TaW2Ga (P4/mmm)

TaW2Ga was built from TaV2Ga (P4/mmm) by replacing V by W.

Method
Our DFT code relaxed the cell in r2SCAN, with our DFT code's soft PAW datasets, plane waves to 500 eV, Gaussian smearing of 0.1 eV. A copy was also relaxed with the hybrid HSE06 (our DFT code).

Computing times, on virtual CPUs of a shared AMD EPYC server
Method | k-points | One run
r2SCAN (our DFT code) | 11×11×6 | 28 s on 1 CPU
MS-PBEl (VASP) | 11×11×6 | not given
r2SCAN+rVV10 (VASP) | 11×11×6 | not given
HSE06 (our DFT code) | 9×9×5 | 40 s on 2 CPUs
One run is the wall time to compute the 4-atom cell from scratch, at fixed geometry with those k-points, plus any analysis of its bands, orbitals and charges, which differs between methods.

The plasma energy is the unscreened one, from the bands' slopes on the Fermi surface, which was sampled on a fine grid of its own, and not on the k-mesh. It is not the plasmon's energy, which is shifted by transitions between bands. Among metals that have been measured, Drude fits to optical data mostly come within 10% of such values for simple and noble metals. They are up to about 40% lower for transition metals and their compounds, and lower still for strongly correlated ones. The mean over directions is a root mean square, and can be far from the value in any one direction: here the values in the basal plane and along c differ by a factor of up to 1.5. Spin-orbit coupling can matter with Ta and W: in tests on metals with 5d elements, it lowered the plasma energy by 5% typically and 17% at most. The resistivity is only the part that phonons cause in a perfect, ordered crystal, by the Boltzmann equation with harmonic phonons and no thermal expansion. In tests, half of 74 compounds measured 1.1 to 2 times r2SCAN's value, or 1.2 to 2.1 times PBEsol's, in part from their defects. A quarter measured more, carbides often several times as much, and a few about a third less than was computed. Spin-orbit coupling is left out, and can matter with Ta or W: in tests with Ta, W, Re, Ir and Pt, leaving it out put the resistivity 4 to 36% low. The mean over directions is the inverse of the mean conductivity, and is near a polycrystal's value. HSE06 tends to make a metal's bands too wide and its moments too large, so a GGA is often nearer to measurement.

Structure
The crystal is tetragonal (P4/mmm). Its primitive cell in fractional coordinates:
a, b, c = 3.342, 3.342, 5.756 Å; α, β, γ = 90°, 90°, 90°
W 0.5 0.5 0.268
W 0.5 0.5 0.732
Ga 0 0 0.5
Ta 0 0 0

Stability
At 0 K, r2SCAN finds no imaginary vibration in a supercell of 128 atoms. In r2SCAN it is unstable against its elements.

Properties
Property | Method and value
Formation energy (eV/atom) | r2SCAN gives 0.081, HSE06 gives 0.084
Volume per atom (Å³) | r2SCAN gives 16.07, HSE06 gives 16.08
Resistivity from phonons at 300 K (mean over directions), in μΩ cm | r2SCAN gives 32.1
Drude plasma energy (mean over directions), in eV | r2SCAN gives 4.29

It has no band gap in r2SCAN, and the states at the Fermi level are mainly W d. It has none in HSE06 either.